Relaxed structures: Ga3AlAs4

Films of Ga3AlAs4 with (11-20) faces were cut to different thicknesses. Each has the bulk's composition, and bare surfaces. The in-plane lattice was held at the bulk's, and all atoms relaxed.

The (11-20) surface of Ga3AlAs4 (P3m1), 4.1 Å film, relaxed in PBE (GPAW):
16
Lattice="13.3675 0 0 0 7.0355 0 0 0 15.0253" pbc="T T F"
As 4.305 1.083 6.268
As 11.001 1.116 6.271
As 0.95 5.94 6.279
As 7.652 5.948 6.259
Ga 6.565 0.898 7.212
Al 13.239 0.874 7.221
Ga 3.212 6.131 7.21
Ga 9.914 6.153 7.194
Ga 3.212 2.613 7.816
Ga 9.914 2.635 7.831
Ga 6.565 4.416 7.813
Al 13.239 4.392 7.804
As 0.95 2.422 8.746
As 7.652 2.43 8.766
As 4.305 4.6 8.757
As 11.001 4.633 8.754

The (11-20) surface of Ga3AlAs4 (P3m1), 6.1 Å film, relaxed in PBE (GPAW):
24
Lattice="13.3675 0 0 0 7.0355 0 0 0 17.0505" pbc="T T F"
As 4.208 1.322 6.272
As 10.907 1.326 6.27
As 0.853 5.722 6.288
As 7.555 5.708 6.27
Ga 6.533 0.816 6.886
Al 13.205 0.807 6.918
Ga 3.175 6.22 6.891
Ga 9.879 6.222 6.88
Ga 3.491 2.224 8.525
Ga 10.198 2.234 8.525
As 0.927 2.37 8.525
As 7.638 2.363 8.525
As 4.282 4.667 8.525
As 10.984 4.676 8.525
Al 0.157 4.806 8.525
Ga 6.843 4.803 8.525
Al 13.205 0.807 10.132
Ga 6.533 0.816 10.164
Ga 3.175 6.22 10.16
Ga 9.879 6.222 10.171
As 4.208 1.322 10.778
As 10.907 1.326 10.781
As 0.853 5.722 10.762
As 7.555 5.708 10.78

The (11-20) surface of Ga3AlAs4 (P3m1), 8.1 Å film, relaxed in PBE (GPAW):
32
Lattice="13.3675 0 0 0 7.0355 0 0 0 19.0758" pbc="T T F"
As 4.197 1.279 6.268
As 10.899 1.287 6.268
As 0.842 5.763 6.279
As 7.549 5.753 6.264
Ga 6.493 0.804 6.985
Al 13.161 0.786 7.03
Ga 3.136 6.231 6.988
Ga 9.842 6.235 6.981
Ga 3.434 2.285 8.424
Ga 10.135 2.294 8.424
Al 0.111 4.747 8.42
Ga 6.785 4.746 8.421
As 7.607 2.363 8.546
As 4.255 4.67 8.543
As 10.962 4.676 8.541
As 0.903 2.366 8.551
As 4.255 1.152 10.533
As 10.962 1.159 10.535
As 0.903 5.883 10.525
As 7.607 5.881 10.529
Al 0.111 1.229 10.656
Ga 6.785 1.228 10.654
Ga 3.434 5.803 10.651
Ga 10.135 5.811 10.652
Al 13.161 4.304 12.046
Ga 3.136 2.713 12.088
Ga 9.842 2.717 12.095
Ga 6.493 4.322 12.09
As 0.842 2.245 12.797
As 7.549 2.235 12.812
As 4.197 4.797 12.808
As 10.899 4.805 12.808

The (11-20) surface of Ga3AlAs4 (P3m1), 10.1 Å film, relaxed in PBE (GPAW):
40
Lattice="13.3675 0 0 0 7.0355 0 0 0 21.1011" pbc="T T F"
As 4.176 1.291 6.279
As 10.876 1.297 6.28
As 7.527 5.741 6.277
As 0.822 5.75 6.299
Ga 6.474 0.799 6.965
Al 13.141 0.783 7.011
Ga 3.118 6.237 6.971
Ga 9.822 6.24 6.964
Ga 3.42 2.283 8.448
Ga 10.118 2.289 8.448
Ga 6.769 4.749 8.448
As 0.895 2.375 8.509
As 7.596 2.372 8.506
Al 0.092 4.748 8.451
As 4.245 4.661 8.507
As 10.95 4.666 8.504
Al 0.086 1.193 10.551
As 4.239 1.179 10.551
Ga 6.759 1.185 10.551
As 10.944 1.183 10.551
Ga 3.404 5.849 10.551
As 0.882 5.857 10.551
As 7.587 5.853 10.551
Ga 10.107 5.851 10.551
As 0.895 2.375 12.592
As 7.596 2.372 12.595
As 4.245 4.661 12.594
As 10.95 4.666 12.597
Ga 3.42 2.283 12.653
Ga 10.118 2.289 12.653
Al 0.092 4.748 12.65
Ga 6.769 4.749 12.653
Ga 6.474 0.799 14.136
Al 13.141 0.783 14.09
Ga 3.118 6.237 14.13
Ga 9.822 6.24 14.137
As 4.176 1.291 14.822
As 10.876 1.297 14.822
As 7.527 5.741 14.824
As 0.822 5.75 14.802
